Trigonal In2B3Sb5 from first principles

In2B3Sb5 was modelled from In2Al3Sb5 (R3m; itself made from AlSb by substitution) by replacing Al by B.

The geometry is from PBEsol (VASP, 520 eV cutoff) under symmetry constraints. Values from the machine-learned potential PET-OMat-S follow a separate relaxation.

Computing times, on virtual CPUs of a shared Intel Xeon (Granite Rapids) server
Method | k-points | One run
PBEsol (VASP) | 8×8×8 | 5.1 min on 2 CPUs
PET-OMat-S | n/a | under 1 s on 1 CPU
One run is the wall time to compute the 10-atom cell from scratch, at fixed geometry with those k-points, plus any analysis of its bands, orbitals and charges, which differs between methods.

An atom moved by 1.3 Å as the cell relaxed, so its bonds may not be those that it was built with. The cell's proportions changed by 46% as it relaxed. A machine-learned potential finds that this structure, once disturbed, distorts and gains at least 43 meV per atom. The density of states is a broadened average over interpolated bands, and can be 20% or more from the value at the Fermi level itself.

The crystal is trigonal (R3m). Its primitive cell in JSON:
{"lattice_angstrom": [[1.7794, 3.0821, 0.0], [-1.7794, 3.0821, 0.0], [0.0, -2.0547, 21.1697]], "species": ["B", "B", "B", "In", "In", "Sb", "Sb", "Sb", "Sb", "Sb"], "fractional": [[0.5913, 0.5913, 0.7739], [0.2094, 0.2094, 0.6283], [0.4015, 0.4015, 0.2044], [0.0073, 0.0073, 0.0219], [0.8145, 0.8145, 0.4436], [0.6266, 0.6266, 0.8799], [0.2449, 0.2449, 0.7346], [0.8627, 0.8627, 0.5881], [0.4368, 0.4368, 0.3105], [0.0549, 0.0549, 0.1648]]}

Formation energy (eV/atom): PBEsol gives 0.396, PET-OMat-S gives 0.386
Volume per atom (Å³): PBEsol gives 23.22, PET-OMat-S gives 24.07
Density of states at E_F (states/eV per atom): PBEsol gives 0.45

It has no band gap in PBEsol, and the states at the Fermi level are mainly Sb p and B p.

At 0 K, PET-OMat-S finds a vibration that is very soft or unstable. In PBEsol it is unstable against its elements.